Relaxed structures: BaMnAu2

In BaMnAu2, every Au atom was replaced by Cu or Pd. Each began in the structure of BaMnAu2, and the atoms and the lattice relaxed within its symmetry.

BaMnPd2 (P4/mmm), held on the lattice of BaMnAu2, spin-polarized, relaxed in PBEsol (VASP):
{"group": "P4/mmm", "cell": {"a": 3.43, "c": 7.469}, "sites": [["Ba", "1b", 0, 0, 0.5], ["Mn", "1a", 0, 0, 0], ["Pd", "2h", 0.5, 0.5, 0.1812]]}
